Relaxed structures: La2Rh2Bi

Films of La2Rh2Bi with (100) faces were cut to different thicknesses. Each has the bulk's composition, and bare surfaces. Indices refer to the conventional cell of the ordered crystal (P4/mbm). The in-plane lattice was held at the bulk's, and all atoms relaxed.

The (100) surface of La2Rh2Bi (P4/mbm), 3.8 Å film, relaxed in PBEsol (VASP):
5
Lattice="7.683 0 0 0 3.9006 0 0 0 15.6549" pbc="T T F"
La 5.1 0 6.536
Rh 2.628 1.95 7.317
Bi 0 1.95 7.827
Rh 5.055 1.95 8.338
La 2.583 0 9.119

The (100) surface of La2Rh2Bi (P4/mbm), 7.7 Å film, relaxed in PBEsol (VASP):
10
Lattice="7.683 0 0 0 3.9006 0 0 0 19.4937" pbc="T T F"
La 4.721 0 6.57
Bi 0.381 1.95 7.182
Rh 3.162 1.95 7.267
Rh 4.573 1.95 9.495
La 2.529 0 9.628
La 6.371 0 9.866
Rh 0.731 1.95 9.999
Rh 7.003 1.95 12.227
Bi 4.223 1.95 12.312
La 0.88 0 12.923

The (100) surface of La2Rh2Bi (P4/mbm), 11.5 Å film, relaxed in PBEsol (VASP):
15
Lattice="7.683 0 0 0 3.9006 0 0 0 23.3325" pbc="T T F"
La 4.798 0 6.586
Rh 2.879 1.95 7.105
Bi 0.01 1.95 7.663
Rh 5.036 1.95 8.731
La 2.437 0 9.241
La 6.349 0 10.294
Rh 0.813 1.95 10.493
Bi 3.842 1.95 11.666
Rh 6.87 1.95 12.839
La 1.334 0 13.038
La 5.246 0 14.092
Rh 2.647 1.95 14.601
Bi 7.673 1.95 15.669
Rh 4.804 1.95 16.228
La 2.885 0 16.746
